Relaxed structures: Sc3TiN4

In Sc3TiN4, one N atom in 16 (next to 5 Sc and 1 Ti) was replaced by H, C or O. All runs used one cell of 32 atoms, in which the atoms and the lattice relaxed.

Sc3TiN4 (Cmmm), relaxed in r2SCAN+D3(BJ) (our DFT code):
{"group": "Cmmm", "cell": {"a": 6.234, "b": 8.799, "c": 3.109}, "sites": [["N", "4h", 0.2399, 0.5, 0.5], ["N", "4i", 0, 0.256, 0], ["Sc", "2a", 0, 0, 0], ["Sc", "4f", 0.25, 0.25, 0.5], ["Ti", "2b", 0, 0.5, 0]]}

Sc3TiN4 (Cmmm), relaxed in OFR2 (VASP):
{"group": "Cmmm", "cell": {"a": 6.244, "b": 8.812, "c": 3.114}, "sites": [["N", "4h", 0.2398, 0.5, 0.5], ["N", "4i", 0, 0.2561, 0], ["Sc", "2a", 0, 0, 0], ["Sc", "4f", 0.25, 0.25, 0.5], ["Ti", "2b", 0, 0.5, 0]]}

Sc3TiN4 (Cmmm), relaxed in HSE06 (our DFT code):
{"group": "Cmmm", "cell": {"a": 6.238, "b": 8.803, "c": 3.111}, "sites": [["N", "4h", 0.2394, 0.5, 0.5], ["N", "4i", 0, 0.2566, 0], ["Sc", "2a", 0, 0, 0], ["Sc", "4f", 0.25, 0.25, 0.5], ["Ti", "2b", 0, 0.5, 0]]}

H substituting for N (next to 5 Sc and 1 Ti) in Sc3TiN4 (Cmmm), 1 in 16, relaxed in r2SCAN (our DFT code):
{"group": "Imm2", "cell": {"a": 6.267, "b": 12.483, "c": 8.86}, "sites": [["H", "2b", 0, 0.5, 0.7488], ["N", "2a", 0, 0, 0.2555], ["N", "2a", 0, 0, 0.7439], ["N", "2b", 0, 0.5, 0.2553], ["N", "4d", 0, 0.2491, 0.2542], ["N", "4d", 0, 0.2523, 0.7447], ["N", "8e", 0.2382, 0.3765, 0.5014], ["N", "8e", 0.2415, 0.1243, 0.4989], ["Sc", "2a", 0, 0, 0], ["Sc", "2b", 0, 0.5, 0.0131], ["Sc", "4d", 0, 0.2513, 0.9975], ["Sc", "8e", 0.2405, 0.13, 0.2512], ["Sc", "8e", 0.2474, 0.1255, 0.7493], ["Ti", "2a", 0, 0, 0.5007], ["Ti", "2b", 0, 0.5, 0.48], ["Ti", "4d", 0, 0.2519, 0.5033]]}

H substituting for N (next to 5 Sc and 1 Ti) in Sc3TiN4 (Cmmm), 1 in 16, relaxed in PBEsol (our DFT code):
{"group": "Imm2", "cell": {"a": 6.222, "b": 12.392, "c": 8.794}, "sites": [["H", "2b", 0, 0.5, 0.2532], ["N", "2a", 0, 0, 0.2561], ["N", "2a", 0, 0, 0.7443], ["N", "2b", 0, 0.5, 0.7445], ["N", "4d", 0, 0.249, 0.7454], ["N", "4d", 0, 0.2521, 0.2555], ["N", "8e", 0.2382, 0.3764, 0.4986], ["N", "8e", 0.2411, 0.1243, 0.501], ["Sc", "2a", 0, 0, 0], ["Sc", "2b", 0, 0.5, 0.9873], ["Sc", "4d", 0, 0.2512, 0.0024], ["Sc", "8e", 0.241, 0.1297, 0.7488], ["Sc", "8e", 0.2475, 0.1255, 0.2506], ["Ti", "2a", 0, 0, 0.4994], ["Ti", "2b", 0, 0.5, 0.5189], ["Ti", "4d", 0, 0.2518, 0.4968]]}

H substituting for N (next to 5 Sc and 1 Ti) in Sc3TiN4 (Cmmm), 1 in 16, relaxed in r2SCAN+D3(BJ) (our DFT code):
{"group": "Imm2", "cell": {"a": 6.24, "b": 12.429, "c": 8.822}, "sites": [["H", "2b", 0, 0.5, 0.2518], ["N", "2a", 0, 0, 0.256], ["N", "2a", 0, 0, 0.7445], ["N", "2b", 0, 0.5, 0.7447], ["N", "4d", 0, 0.249, 0.7457], ["N", "4d", 0, 0.2523, 0.2553], ["N", "8e", 0.2384, 0.3765, 0.4986], ["N", "8e", 0.2414, 0.1243, 0.5011], ["Sc", "2a", 0, 0, 0], ["Sc", "2b", 0, 0.5, 0.9872], ["Sc", "4d", 0, 0.2512, 0.0024], ["Sc", "8e", 0.2409, 0.1298, 0.7489], ["Sc", "8e", 0.2475, 0.1256, 0.2506], ["Ti", "2a", 0, 0, 0.4993], ["Ti", "2b", 0, 0.5, 0.5194], ["Ti", "4d", 0, 0.2517, 0.4969]]}

H substituting for N (next to 5 Sc and 1 Ti) in Sc3TiN4 (Cmmm), 1 in 16, relaxed in OFR2 (VASP):
{"group": "Imm2", "cell": {"a": 6.25, "b": 12.449, "c": 8.835}, "sites": [["H", "2b", 0, 0.5, 0.7481], ["N", "2a", 0, 0, 0.2556], ["N", "2a", 0, 0, 0.7439], ["N", "2b", 0, 0.5, 0.2553], ["N", "4d", 0, 0.2491, 0.2544], ["N", "4d", 0, 0.2522, 0.7446], ["N", "8e", 0.2382, 0.3765, 0.5014], ["N", "8e", 0.2411, 0.1243, 0.499], ["Sc", "2a", 0, 0, 0], ["Sc", "2b", 0, 0.5, 0.0126], ["Sc", "4d", 0, 0.2512, 0.9976], ["Sc", "8e", 0.2411, 0.1297, 0.2511], ["Sc", "8e", 0.2476, 0.1255, 0.7494], ["Ti", "2a", 0, 0, 0.5006], ["Ti", "2b", 0, 0.5, 0.4809], ["Ti", "4d", 0, 0.2517, 0.5031]]}

H substituting for N (next to 5 Sc and 1 Ti) in Sc3TiN4 (Cmmm), 1 in 16, relaxed in HSE06 (our DFT code):
{"group": "Imm2", "cell": {"a": 6.245, "b": 12.436, "c": 8.828}, "sites": [["H", "2b", 0, 0.5, 0.2518], ["N", "2a", 0, 0, 0.2567], ["N", "2a", 0, 0, 0.7442], ["N", "2b", 0, 0.5, 0.7443], ["N", "4d", 0, 0.2492, 0.7454], ["N", "4d", 0, 0.2525, 0.2557], ["N", "8e", 0.2379, 0.3766, 0.4985], ["N", "8e", 0.2406, 0.1242, 0.5011], ["Sc", "2a", 0, 0, 0.0003], ["Sc", "2b", 0, 0.5, 0.9866], ["Sc", "4d", 0, 0.2512, 0.0026], ["Sc", "8e", 0.2406, 0.1301, 0.7489], ["Sc", "8e", 0.2477, 0.1256, 0.2506], ["Ti", "2a", 0, 0, 0.4987], ["Ti", "2b", 0, 0.5, 0.5202], ["Ti", "4d", 0, 0.2516, 0.4967]]}

C substituting for N (next to 5 Sc and 1 Ti) in Sc3TiN4 (Cmmm), 1 in 16, relaxed in r2SCAN (our DFT code):
{"group": "Imm2", "cell": {"a": 6.279, "b": 12.525, "c": 8.845}, "sites": [["C", "2b", 0, 0.5, 0.7399], ["N", "2a", 0, 0, 0.2576], ["N", "2a", 0, 0, 0.7443], ["N", "2b", 0, 0.5, 0.2526], ["N", "4d", 0, 0.2486, 0.7431], ["N", "4d", 0, 0.2512, 0.2565], ["N", "8e", 0.2379, 0.1256, 0.5004], ["N", "8e", 0.2417, 0.3742, 0.4996], ["Sc", "2a", 0, 0, 0.0008], ["Sc", "2b", 0, 0.5, 0.9995], ["Sc", "4d", 0, 0.2501, 0.999], ["Sc", "8e", 0.2488, 0.1259, 0.2495], ["Sc", "8e", 0.2491, 0.3758, 0.2504], ["Ti", "2a", 0, 0, 0.4983], ["Ti", "2b", 0, 0.5, 0.508], ["Ti", "4d", 0, 0.2487, 0.5008]]}

C substituting for N (next to 5 Sc and 1 Ti) in Sc3TiN4 (Cmmm), 1 in 16, relaxed in PBEsol (our DFT code):
{"group": "Imm2", "cell": {"a": 6.235, "b": 12.435, "c": 8.78}, "sites": [["C", "2b", 0, 0.5, 0.2596], ["N", "2a", 0, 0, 0.2558], ["N", "2a", 0, 0, 0.7425], ["N", "2b", 0, 0.5, 0.7466], ["N", "4d", 0, 0.2487, 0.2569], ["N", "4d", 0, 0.2512, 0.7435], ["N", "8e", 0.238, 0.1255, 0.4996], ["N", "8e", 0.2414, 0.3741, 0.5004], ["Sc", "2a", 0, 0, 0.9992], ["Sc", "2b", 0, 0.5, 0], ["Sc", "4d", 0, 0.2502, 0.0009], ["Sc", "8e", 0.2487, 0.1259, 0.7504], ["Sc", "8e", 0.2494, 0.3756, 0.7496], ["Ti", "2a", 0, 0, 0.5015], ["Ti", "2b", 0, 0.5, 0.4938], ["Ti", "4d", 0, 0.2491, 0.4993]]}

C substituting for N (next to 5 Sc and 1 Ti) in Sc3TiN4 (Cmmm), 1 in 16, relaxed in r2SCAN+D3(BJ) (our DFT code):
{"group": "Imm2", "cell": {"a": 6.253, "b": 12.474, "c": 8.81}, "sites": [["C", "2b", 0, 0.5, 0.7401], ["N", "2a", 0, 0, 0.2575], ["N", "2a", 0, 0, 0.7443], ["N", "2b", 0, 0.5, 0.2529], ["N", "4d", 0, 0.2486, 0.7432], ["N", "4d", 0, 0.2512, 0.2565], ["N", "8e", 0.238, 0.1256, 0.5004], ["N", "8e", 0.2416, 0.3742, 0.4996], ["Sc", "2a", 0, 0, 0.0009], ["Sc", "2b", 0, 0.5, 0.9996], ["Sc", "4d", 0, 0.2502, 0.9991], ["Sc", "8e", 0.2488, 0.1259, 0.2495], ["Sc", "8e", 0.2492, 0.3758, 0.2504], ["Ti", "2a", 0, 0, 0.4984], ["Ti", "2b", 0, 0.5, 0.5075], ["Ti", "4d", 0, 0.2489, 0.5007]]}

C substituting for N (next to 5 Sc and 1 Ti) in Sc3TiN4 (Cmmm), 1 in 16, relaxed in OFR2 (VASP):
{"group": "Imm2", "cell": {"a": 6.264, "b": 12.493, "c": 8.822}, "sites": [["C", "2b", 0, 0.5, 0.7403], ["N", "2a", 0, 0, 0.2575], ["N", "2a", 0, 0, 0.7442], ["N", "2b", 0, 0.5, 0.2532], ["N", "4d", 0, 0.2487, 0.7432], ["N", "4d", 0, 0.2512, 0.2565], ["N", "8e", 0.2379, 0.1256, 0.5004], ["N", "8e", 0.2415, 0.3742, 0.4996], ["Sc", "2a", 0, 0, 0.0008], ["Sc", "2b", 0, 0.5, 0.9998], ["Sc", "4d", 0, 0.2501, 0.9991], ["Sc", "8e", 0.2488, 0.1259, 0.2496], ["Sc", "8e", 0.2493, 0.3757, 0.2504], ["Ti", "2a", 0, 0, 0.4985], ["Ti", "2b", 0, 0.5, 0.5068], ["Ti", "4d", 0, 0.249, 0.5007]]}

C substituting for N (next to 5 Sc and 1 Ti) in Sc3TiN4 (Cmmm), 1 in 16, relaxed in HSE06 (our DFT code):
{"group": "Imm2", "cell": {"a": 6.259, "b": 12.483, "c": 8.817}, "sites": [["C", "2b", 0, 0.5, 0.7393], ["N", "2a", 0, 0, 0.2583], ["N", "2a", 0, 0, 0.7439], ["N", "2b", 0, 0.5, 0.2526], ["N", "4d", 0, 0.2484, 0.7426], ["N", "4d", 0, 0.2512, 0.2571], ["N", "8e", 0.2372, 0.1258, 0.5004], ["N", "8e", 0.2413, 0.3742, 0.4997], ["Sc", "2a", 0, 0, 0.0009], ["Sc", "2b", 0, 0.5, 0.9993], ["Sc", "4d", 0, 0.2502, 0.999], ["Sc", "8e", 0.2489, 0.1259, 0.2494], ["Sc", "8e", 0.249, 0.3758, 0.2506], ["Ti", "2a", 0, 0, 0.4981], ["Ti", "2b", 0, 0.5, 0.5087], ["Ti", "4d", 0, 0.2481, 0.5009]]}

O substituting for N (next to 5 Sc and 1 Ti) in Sc3TiN4 (Cmmm), 1 in 16, relaxed in r2SCAN (our DFT code):
{"group": "Imm2", "cell": {"a": 6.253, "b": 12.471, "c": 8.851}, "sites": [["N", "2a", 0, 0, 0.2554], ["N", "2a", 0, 0, 0.7437], ["N", "2b", 0, 0.5, 0.2566], ["N", "4d", 0, 0.2488, 0.255], ["N", "4d", 0, 0.2516, 0.7445], ["N", "8e", 0.2384, 0.3759, 0.5003], ["N", "8e", 0.2416, 0.1246, 0.4995], ["O", "2b", 0, 0.5, 0.75], ["Sc", "2a", 0, 0, 0.9989], ["Sc", "2b", 0, 0.5, 0.0062], ["Sc", "4d", 0, 0.2503, 0.9999], ["Sc", "8e", 0.2471, 0.1261, 0.251], ["Sc", "8e", 0.2482, 0.1259, 0.7494], ["Ti", "2a", 0, 0, 0.5019], ["Ti", "2b", 0, 0.5, 0.4862], ["Ti", "4d", 0, 0.2516, 0.5007]]}

O substituting for N (next to 5 Sc and 1 Ti) in Sc3TiN4 (Cmmm), 1 in 16, relaxed in PBEsol (our DFT code):
{"group": "Imm2", "cell": {"a": 6.209, "b": 12.383, "c": 8.787}, "sites": [["N", "2a", 0, 0, 0.2555], ["N", "2a", 0, 0, 0.7437], ["N", "2b", 0, 0.5, 0.2567], ["N", "4d", 0, 0.2488, 0.2552], ["N", "4d", 0, 0.2515, 0.7444], ["N", "8e", 0.2383, 0.3759, 0.5003], ["N", "8e", 0.2412, 0.1246, 0.4995], ["O", "2b", 0, 0.5, 0.7494], ["Sc", "2a", 0, 0, 0.9989], ["Sc", "2b", 0, 0.5, 0.0059], ["Sc", "4d", 0, 0.2502, 0.9999], ["Sc", "8e", 0.2473, 0.126, 0.2509], ["Sc", "8e", 0.2483, 0.1259, 0.7494], ["Ti", "2a", 0, 0, 0.5018], ["Ti", "2b", 0, 0.5, 0.487], ["Ti", "4d", 0, 0.2514, 0.5006]]}

O substituting for N (next to 5 Sc and 1 Ti) in Sc3TiN4 (Cmmm), 1 in 16, relaxed in r2SCAN+D3(BJ) (our DFT code):
{"group": "Imm2", "cell": {"a": 6.228, "b": 12.421, "c": 8.813}, "sites": [["N", "2a", 0, 0, 0.2562], ["N", "2a", 0, 0, 0.7446], ["N", "2b", 0, 0.5, 0.7435], ["N", "4d", 0, 0.2488, 0.7449], ["N", "4d", 0, 0.2516, 0.2555], ["N", "8e", 0.2385, 0.3759, 0.4996], ["N", "8e", 0.2415, 0.1246, 0.5005], ["O", "2b", 0, 0.5, 0.2504], ["Sc", "2a", 0, 0, 0.001], ["Sc", "2b", 0, 0.5, 0.994], ["Sc", "4d", 0, 0.2502, 0.0001], ["Sc", "8e", 0.2472, 0.1261, 0.7491], ["Sc", "8e", 0.2483, 0.1259, 0.2506], ["Ti", "2a", 0, 0, 0.4982], ["Ti", "2b", 0, 0.5, 0.5132], ["Ti", "4d", 0, 0.2514, 0.4994]]}

O substituting for N (next to 5 Sc and 1 Ti) in Sc3TiN4 (Cmmm), 1 in 16, relaxed in OFR2 (VASP):
{"group": "Imm2", "cell": {"a": 6.237, "b": 12.439, "c": 8.827}, "sites": [["N", "2a", 0, 0, 0.2555], ["N", "2a", 0, 0, 0.7438], ["N", "2b", 0, 0.5, 0.2565], ["N", "4d", 0, 0.2488, 0.2551], ["N", "4d", 0, 0.2515, 0.7445], ["N", "8e", 0.2383, 0.3759, 0.5004], ["N", "8e", 0.2413, 0.1246, 0.4995], ["O", "2b", 0, 0.5, 0.7494], ["Sc", "2a", 0, 0, 0.999], ["Sc", "2b", 0, 0.5, 0.006], ["Sc", "4d", 0, 0.2502, 0.9999], ["Sc", "8e", 0.2472, 0.1261, 0.2509], ["Sc", "8e", 0.2483, 0.1258, 0.7495], ["Ti", "2a", 0, 0, 0.5018], ["Ti", "2b", 0, 0.5, 0.4869], ["Ti", "4d", 0, 0.2514, 0.5006]]}

O substituting for N (next to 5 Sc and 1 Ti) in Sc3TiN4 (Cmmm), 1 in 16, relaxed in HSE06 (our DFT code):
{"group": "Imm2", "cell": {"a": 6.232, "b": 12.425, "c": 8.822}, "sites": [["N", "2a", 0, 0, 0.2568], ["N", "2a", 0, 0, 0.7443], ["N", "2b", 0, 0.5, 0.7429], ["N", "4d", 0, 0.2488, 0.7446], ["N", "4d", 0, 0.2518, 0.2558], ["N", "8e", 0.2377, 0.376, 0.4997], ["N", "8e", 0.241, 0.1245, 0.5006], ["O", "2b", 0, 0.5, 0.2499], ["Sc", "2a", 0, 0, 0.0013], ["Sc", "2b", 0, 0.5, 0.9935], ["Sc", "4d", 0, 0.2503, 0.0001], ["Sc", "8e", 0.247, 0.1262, 0.7489], ["Sc", "8e", 0.2481, 0.126, 0.2507], ["Ti", "2a", 0, 0, 0.4977], ["Ti", "2b", 0, 0.5, 0.5144], ["Ti", "4d", 0, 0.2517, 0.4994]]}
